Computed properties of RhCo4Pt3 (C2/m)

The starting structure is a calculated one from the Alexandria database (agm006091156).

r2SCAN: meta-GGA DFT (our DFT code), gave the structure
PBEsol: plane-wave DFT (our DFT code), relaxed for itself
MACE-MPA-0: machine-learned potential, relaxed for itself
GAM: plane-wave DFT (VASP), at the r2SCAN geometry

Computing times, on virtual CPUs of a shared AMD EPYC server
Method | k-points | One run
r2SCAN (our DFT code) | 15×9×15 | 3.3 min on 16 CPUs
PBEsol (our DFT code) | 15×9×15 | 7.1 min on 6 CPUs
GAM (VASP) | 15×9×15 | not given
r2SCAN (our DFT code, second run) | 15×9×15 | 4.5 min on 12 CPUs
MACE-MPA-0 | n/a | under 1 s on 1 CPU
One run is the wall time to compute the 8-atom cell from scratch, at fixed geometry with those k-points, plus any analysis of its bands, orbitals and charges, which differs between methods.

r2SCAN tends to overstate a metal's moments. GAM is a nonseparable gradient functional of the Minnesota family, made for molecules, including those with transition metals. The density of states is a broadened average over interpolated bands, and can be 20% or more from the value at the Fermi level itself. Bulk RhCo4Pt3 was computed with parallel spins. At its relaxed geometry under PBEsol, the lower of two antiparallel starts ends about 45 meV per magnetic atom higher, and no other order was tried.

The crystal is monoclinic, C2/m (No. 12), with a = 17.597 Å, b = 2.682 Å, c = 4.610 Å, β = 104.7°. Its sites are Co 4i (0.2471, 0, 0.281), 4i (0.6310, 0, 0.294); Rh 2a (0, 0, 0); Pt 2d (0, 1/2, 1/2), 4i (0.1342, 0, 0.798).

At 0 K, PBEsol finds no imaginary vibration at the zone centre.

Property | r2SCAN | PBEsol | MACE-MPA-0 | GAM
Formation energy (eV/atom) | −0.069 | −0.004 | −0.010 | n/a
Spin moment per atom (μB) | 1.21 | 1.09 | n/a | 1.21
Volume per atom (Å³) | 13.15 | 12.83 | 13.45 | n/a
Bulk modulus (GPa) | n/a | 255 | 228 | n/a
Density of states at E_F (states/eV per atom) | 0.71 | 0.97 | n/a | 0.94
Shear modulus (GPa) | n/a | 113 | 97 | n/a
Debye temperature from elasticity (K) | n/a | 390 | 366 | n/a
Highest phonon at Γ (cm⁻¹) | n/a | 273 | 230 | n/a

It has no band gap in r2SCAN, and the states at the Fermi level are mainly Co d and Pt d.